Relaxed structures: ScHfCu

One point defect at a time was put into ScHfCu: Hf-on-Sc antisite; Cu vacancy; Hf interstitial. The perfect cell has 27 atoms. Its lattice was held, and the atoms relaxed.

ScHfCu (I4mm), relaxed in PBEsol:
{"group": "I4mm", "cell": {"a": 3.138, "c": 11.185}, "sites": [["Cu", "2a", 0, 0, 0.6588], ["Hf", "2a", 0, 0, 0.3058], ["Sc", "2a", 0, 0, 0.0005]]}

ScHfCu (I4mm), relaxed in r2SCAN+D3(BJ):
{"group": "I4mm", "cell": {"a": 3.153, "c": 11.215}, "sites": [["Cu", "2a", 0, 0, 0.6586], ["Hf", "2a", 0, 0, 0.3048], ["Sc", "2a", 0, 0, 0.0017]]}

A neutral Hf-on-Sc antisite in ScHfCu (I4mm), 27-atom cell, relaxed in r2SCAN:
{"group": "I4mm", "cell": {"a": 9.522, "c": 11.287}, "sites": [["Cu", "2a", 0, 0, 0.339], ["Cu", "8c", 0.1589, 0.1589, 0.8446], ["Cu", "8d", 0, 0.3367, 0.3384], ["Hf", "2a", 0, 0, 0.0095], ["Hf", "2a", 0, 0, 0.6894], ["Hf", "8c", 0.1668, 0.1668, 0.1943], ["Hf", "8d", 0, 0.3311, 0.6958], ["Sc", "8c", 0.1671, 0.1671, 0.4958], ["Sc", "8d", 0, 0.3321, 0.0002]]}

A neutral Hf-on-Sc antisite in ScHfCu (I4mm), 27-atom cell, relaxed in PBEsol:
{"group": "I4mm", "cell": {"a": 9.413, "c": 11.185}, "sites": [["Cu", "2a", 0, 0, 0.3409], ["Cu", "8c", 0.1593, 0.1593, 0.8443], ["Cu", "8d", 0, 0.3368, 0.3398], ["Hf", "2a", 0, 0, 0.01], ["Hf", "2a", 0, 0, 0.6879], ["Hf", "8c", 0.1672, 0.1672, 0.1938], ["Hf", "8d", 0, 0.3315, 0.6936], ["Sc", "8c", 0.1673, 0.1673, 0.4967], ["Sc", "8d", 0, 0.3321, 0.0006]]}

A neutral Hf-on-Sc antisite in ScHfCu (I4mm), 27-atom cell, relaxed in r2SCAN+D3(BJ):
{"group": "I4mm", "cell": {"a": 9.458, "c": 11.215}, "sites": [["Cu", "2a", 0, 0, 0.3404], ["Cu", "8c", 0.1586, 0.1586, 0.8449], ["Cu", "8d", 0, 0.3374, 0.3396], ["Hf", "2a", 0, 0, 0.0097], ["Hf", "2a", 0, 0, 0.6877], ["Hf", "8c", 0.167, 0.167, 0.1944], ["Hf", "8d", 0, 0.331, 0.6951], ["Sc", "8c", 0.1675, 0.1675, 0.4951], ["Sc", "8d", 0, 0.332, 0]]}

A neutral Cu vacancy in ScHfCu (I4mm), 27-atom cell, relaxed in r2SCAN:
{"group": "I4mm", "cell": {"a": 9.522, "c": 11.287}, "sites": [["Cu", "8c", 0.1643, 0.1643, 0.8403], ["Cu", "8d", 0, 0.3452, 0.3397], ["Hf", "2a", 0, 0, 0.6959], ["Hf", "8c", 0.1672, 0.1672, 0.2007], ["Hf", "8d", 0, 0.3306, 0.6916], ["Sc", "2a", 0, 0, 0.0015], ["Sc", "8c", 0.1679, 0.1679, 0.4957], ["Sc", "8d", 0, 0.3302, 0.0008]]}

A neutral Cu vacancy in ScHfCu (I4mm), 27-atom cell, relaxed in PBEsol:
{"group": "I4mm", "cell": {"a": 9.413, "c": 11.185}, "sites": [["Cu", "8c", 0.1639, 0.1639, 0.8413], ["Cu", "8d", 0, 0.3456, 0.3404], ["Hf", "2a", 0, 0, 0.6934], ["Hf", "8c", 0.167, 0.167, 0.1997], ["Hf", "8d", 0, 0.3306, 0.6903], ["Sc", "2a", 0, 0, 0.0031], ["Sc", "8c", 0.1677, 0.1677, 0.4956], ["Sc", "8d", 0, 0.3303, 0.0018]]}

A neutral Cu vacancy in ScHfCu (I4mm), 27-atom cell, relaxed in r2SCAN+D3(BJ):
{"group": "I4mm", "cell": {"a": 9.458, "c": 11.215}, "sites": [["Cu", "8c", 0.1644, 0.1644, 0.841], ["Cu", "8d", 0, 0.3455, 0.341], ["Hf", "2a", 0, 0, 0.6957], ["Hf", "8c", 0.1667, 0.1667, 0.2009], ["Hf", "8d", 0, 0.3307, 0.6908], ["Sc", "2a", 0, 0, 0.0017], ["Sc", "8c", 0.1673, 0.1673, 0.4949], ["Sc", "8d", 0, 0.3299, 0.0004]]}

A neutral Hf interstitial in ScHfCu (I4mm), 27-atom cell, relaxed in r2SCAN:
28
Lattice="-4.7612 -4.7612 -5.6435 -4.7612 4.7612 5.6435 4.7612 4.7612 -5.6435" pbc="T T T"
Hf 0.011 0.163 -7.829
Sc -1.587 -1.426 -5.689
Sc -1.587 1.697 -5.591
Sc -4.62 -4.515 -5.503
Sc -4.736 -1.47 -5.541
Sc -4.221 1.618 -5.343
Sc 1.047 1.618 -5.343
Cu -3.006 -2.846 -3.834
Cu -3.281 3.313 -3.72
Cu 0.107 3.313 -3.72
Cu -2.914 -0.176 -3.602
Cu -0.26 -0.176 -3.602
Cu -6.348 0.142 -3.576
Hf -1.587 4.81 -2.588
Hf -4.767 -1.491 -2.179
Hf -1.587 1.644 -2.156
Hf 1.576 4.924 -2.186
Hf -4.677 1.669 -2.128
Hf 1.503 1.669 -2.128
Hf -1.587 7.859 -1.675
Cu -1.587 5.389 -0.244
Sc -6.348 0.086 -0.055
Sc -3.315 0.246 0.14
Sc -3.2 3.292 0.103
Hf -1.587 7.826 1.429
Cu -1.587 1.659 1.814
Cu -4.929 1.915 1.809
Hf -3.169 3.271 3.464

A neutral Hf interstitial in ScHfCu (I4mm), 27-atom cell, relaxed in PBEsol:
28
Lattice="-4.7067 -4.7067 -5.5924 -4.7067 4.7067 5.5924 4.7067 4.7067 -5.5924" pbc="T T T"
Hf 0.034 0.15 -7.787
Sc -1.569 -1.404 -5.694
Sc -1.569 1.668 -5.593
Sc -4.674 -1.444 -5.512
Sc -4.529 -4.485 -5.418
Sc -4.167 1.623 -5.325
Sc 1.029 1.623 -5.325
Cu -2.949 -2.765 -3.827
Cu -2.875 -0.124 -3.591
Cu -0.262 -0.124 -3.591
Cu -3.128 3.172 -3.645
Cu -0.01 3.172 -3.645
Cu -6.276 0.109 -3.534
Hf -1.569 4.807 -2.551
Hf -4.696 -1.482 -2.164
Hf 1.535 4.857 -2.195
Hf -4.63 1.633 -2.089
Hf 1.492 1.633 -2.089
Hf -1.569 1.607 -2.02
Hf -1.569 7.801 -1.633
Cu -1.569 5.341 -0.212
Sc -6.276 0.07 -0.071
Sc -3.171 3.263 0.08
Sc -3.315 0.222 0.174
Hf -1.569 7.746 1.46
Cu -1.569 1.662 1.756
Cu -4.896 1.942 1.766
Hf -3.149 3.225 3.429

A neutral Hf interstitial in ScHfCu (I4mm), 27-atom cell, relaxed in r2SCAN+D3(BJ):
28
Lattice="-4.7291 -4.7291 -5.6075 -4.7291 4.7291 5.6075 4.7291 4.7291 -5.6075" pbc="T T T"
Hf 0.016 0.16 -7.782
Sc -1.576 -1.409 -5.671
Sc -1.576 1.687 -5.56
Sc -4.581 -4.489 -5.456
Sc -4.701 -1.457 -5.507
Sc -4.19 1.606 -5.311
Sc 1.037 1.606 -5.311
Cu -2.98 -2.813 -3.827
Cu -3.238 3.266 -3.688
Cu 0.086 3.266 -3.688
Cu -2.892 -0.162 -3.587
Cu -0.261 -0.162 -3.587
Cu -6.306 0.133 -3.554
Hf -1.576 4.791 -2.578
Hf -4.728 -1.483 -2.164
Hf 1.56 4.889 -2.174
Hf -1.576 1.632 -2.109
Hf -4.647 1.652 -2.102
Hf 1.494 1.652 -2.102
Hf -1.576 7.813 -1.659
Cu -1.576 5.352 -0.244
Sc -6.306 0.083 -0.059
Sc -3.181 3.272 0.101
Sc -3.301 0.24 0.152
Hf -1.576 7.771 1.426
Cu -1.576 1.655 1.784
Cu -4.902 1.916 1.781
Hf -3.154 3.246 3.444
